Relaxed structures: IrNiSe4

One point defect at a time was put into IrNiSe4: Se vacancy (next to 2 Ir and 1 Ni); Ir vacancy. The perfect cell has 36 atoms. Its lattice was held, and the atoms relaxed.

IrNiSe4 (C2/m), relaxed in rVV10:
{"group": "C2/m", "cell": {"a": 12.024, "b": 3.708, "c": 6.397, "beta": 121.86}, "sites": [["Ir", "2d", 0, 0.5, 0.5], ["Ni", "2a", 0, 0, 0], ["Se", "4i", 0.1224, 0.5, 0.2796], ["Se", "4i", 0.1273, 0, 0.7978]]}

IrNiSe4 (C2/m), relaxed in r2SCAN+rVV10:
{"group": "C2/m", "cell": {"a": 11.826, "b": 3.631, "c": 6.269, "beta": 121.74}, "sites": [["Ir", "2d", 0, 0.5, 0.5], ["Ni", "2a", 0, 0, 0], ["Se", "4i", 0.1216, 0.5, 0.2785], ["Se", "4i", 0.1265, 0, 0.7983]]}

A neutral Se vacancy (next to 2 Ir and 1 Ni) in IrNiSe4 (C2/m), 36-atom cell, relaxed in r2SCAN+D3(BJ):
35
Lattice="2.6188 5.4427 5.3153 -2.6188 5.4427 -5.3153 -11.7908 0 0.0472" pbc="T T T"
Ni -14.391 5.452 -5.254
Se -4.739 5.467 -4.197
Se -7.984 5.396 -3.848
Ir -4.25 3.628 -2.668
Ir -4.293 7.266 -2.679
Ir -10.163 5.419 -2.646
Se -6.403 3.628 -1.462
Se -12.308 1.805 -1.425
Se -12.308 5.452 -1.425
Se -6.38 7.294 -1.437
Se -12.347 9.071 -1.407
Se -3.743 1.779 -1.067
Se -3.743 5.478 -1.067
Se -9.637 7.236 -1.054
Se -9.621 3.628 -1.034
Ni -5.889 1.809 0.023
Ni -11.784 3.628 0.049
Ni -5.889 5.448 0.023
Ni -5.975 9.071 0.03
Ni -11.772 7.248 0.062
Se -8.032 1.811 1.098
Se -2.15 3.628 1.091
Se -8.032 5.446 1.098
Se -2.121 7.232 1.119
Se -8.148 9.071 1.119
Se 0.519 1.834 1.509
Se -5.384 3.628 1.52
Se 0.519 5.423 1.509
Se -5.366 7.303 1.467
Se 0.559 9.071 1.468
Ir -1.674 5.434 2.637
Ir -7.553 3.628 2.707
Ir -7.544 7.281 2.669
Se -3.761 5.405 3.878
Se -7.018 5.463 4.261

A neutral Se vacancy (next to 2 Ir and 1 Ni) in IrNiSe4 (C2/m), 36-atom cell, relaxed in rVV10:
35
Lattice="2.664 5.5623 5.4191 -2.664 5.5623 -5.4191 -12.0241 0 0.0627" pbc="T T T"
Ni -14.676 5.571 -5.344
Se -4.847 5.583 -4.283
Se -8.13 5.512 -3.91
Ir -4.341 3.708 -2.725
Ir -10.357 5.537 -2.684
Ir -4.379 7.422 -2.73
Se -6.534 3.708 -1.486
Se -6.503 7.461 -1.464
Se -12.551 1.847 -1.44
Se -12.551 5.569 -1.44
Se -12.592 9.27 -1.439
Se -3.807 1.82 -1.088
Se -3.807 5.596 -1.088
Se -9.819 7.395 -1.064
Se -9.798 3.708 -1.042
Ni -6.002 1.848 0.032
Ni -6.002 5.569 0.032
Ni -6.078 9.27 0.034
Ni -12.017 3.708 0.069
Ni -12.012 7.407 0.075
Se -8.195 1.849 1.135
Se -2.204 3.708 1.125
Se -8.195 5.567 1.135
Se -2.183 7.395 1.136
Se -8.311 9.27 1.158
Se -5.466 7.466 1.509
Se 0.561 9.27 1.497
Se 0.528 1.878 1.552
Se -5.486 3.708 1.563
Se 0.528 5.539 1.552
Ir -1.715 5.557 2.69
Ir -7.693 7.441 2.735
Ir -7.703 3.708 2.773
Se -3.839 5.517 3.955
Se -7.155 5.584 4.356

A neutral Se vacancy (next to 2 Ir and 1 Ni) in IrNiSe4 (C2/m), 36-atom cell, relaxed in r2SCAN+rVV10:
35
Lattice="2.6314 5.447 5.3235 -2.6314 5.447 -5.3235 -11.8255 0 0.0364" pbc="T T T"
Ni -14.437 5.456 -5.271
Se -4.755 5.471 -4.206
Se -8.014 5.401 -3.859
Ir -4.265 3.631 -2.676
Ir -10.195 5.423 -2.658
Ir -4.311 7.272 -2.687
Se -6.42 3.631 -1.471
Se -12.343 1.807 -1.437
Se -12.343 5.456 -1.437
Se -6.399 7.299 -1.446
Se -12.379 9.078 -1.417
Se -3.759 1.78 -1.073
Se -3.759 5.483 -1.073
Se -9.667 7.242 -1.064
Se -9.653 3.631 -1.045
Ni -5.907 1.811 0.017
Ni -11.819 3.631 0.038
Ni -5.907 5.452 0.017
Ni -5.993 9.078 0.023
Ni -11.806 7.254 0.052
Se -8.052 1.813 1.094
Se -2.155 3.631 1.089
Se -8.052 5.45 1.094
Se -2.123 7.239 1.117
Se -8.166 9.078 1.113
Se 0.518 1.835 1.512
Se -5.4 3.631 1.516
Se 0.518 5.427 1.512
Se -5.383 7.309 1.464
Se 0.56 9.078 1.473
Ir -1.679 5.438 2.636
Ir -7.571 3.631 2.704
Ir -7.564 7.287 2.666
Se -3.768 5.411 3.877
Se -7.036 5.468 4.26

A neutral Ir vacancy in IrNiSe4 (C2/m), 36-atom cell, relaxed in r2SCAN+D3(BJ) (doubtful: the cell, or its vacuum, may be too small for this result):
{"group": "C2/m", "cell": {"a": 11.851, "b": 10.885, "c": 11.791, "beta": 116.0}, "sites": [["Ir", "2c", 0, 0, 0.5], ["Ir", "4g", 0, 0.1689, 0], ["Ir", "4h", 0, 0.3339, 0.5], ["Ni", "4i", 0.2494, 0, 0.2511], ["Ni", "8j", 0.2454, 0.1691, 0.7537], ["Se", "4i", 0.1052, 0, 0.7323], ["Se", "4i", 0.117, 0.5, 0.217], ["Se", "4i", 0.1459, 0, 0.0231], ["Se", "4i", 0.1495, 0.5, 0.5193], ["Se", "8j", 0.1077, 0.3368, 0.731], ["Se", "8j", 0.1122, 0.1673, 0.2334], ["Se", "8j", 0.1505, 0.1667, 0.5268], ["Se", "8j", 0.1657, 0.3179, 0.0198]]}

A neutral Ir vacancy in IrNiSe4 (C2/m), 36-atom cell, relaxed in rVV10 (doubtful: the cell, or its vacuum, may be too small for this result):
{"group": "C2/m", "cell": {"a": 12.077, "b": 11.125, "c": 12.024, "beta": 115.88}, "sites": [["Ir", "2c", 0, 0, 0.5], ["Ir", "4g", 0, 0.169, 0], ["Ir", "4h", 0, 0.3338, 0.5], ["Ni", "4i", 0.2488, 0, 0.2514], ["Ni", "8j", 0.247, 0.1684, 0.7533], ["Se", "4i", 0.1053, 0, 0.7322], ["Se", "4i", 0.1152, 0.5, 0.2195], ["Se", "4i", 0.1459, 0, 0.0222], ["Se", "4i", 0.1487, 0.5, 0.5171], ["Se", "8j", 0.1087, 0.3364, 0.7313], ["Se", "8j", 0.1109, 0.1669, 0.2338], ["Se", "8j", 0.15, 0.1668, 0.5253], ["Se", "8j", 0.1631, 0.3193, 0.0198]]}

A neutral Ir vacancy in IrNiSe4 (C2/m), 36-atom cell, relaxed in r2SCAN+rVV10 (doubtful: the cell, or its vacuum, may be too small for this result):
{"group": "C2/m", "cell": {"a": 11.877, "b": 10.894, "c": 11.826, "beta": 116.13}, "sites": [["Ir", "2c", 0, 0, 0.5], ["Ir", "4g", 0, 0.1688, 0], ["Ir", "4h", 0, 0.3338, 0.5], ["Ni", "4i", 0.2494, 0, 0.2511], ["Ni", "8j", 0.2453, 0.1691, 0.7537], ["Se", "4i", 0.1051, 0, 0.732], ["Se", "4i", 0.1172, 0.5, 0.2169], ["Se", "4i", 0.1459, 0, 0.0232], ["Se", "4i", 0.1495, 0.5, 0.5197], ["Se", "8j", 0.1076, 0.3368, 0.7308], ["Se", "8j", 0.1122, 0.1673, 0.2332], ["Se", "8j", 0.1504, 0.1667, 0.527], ["Se", "8j", 0.1655, 0.318, 0.0199]]}
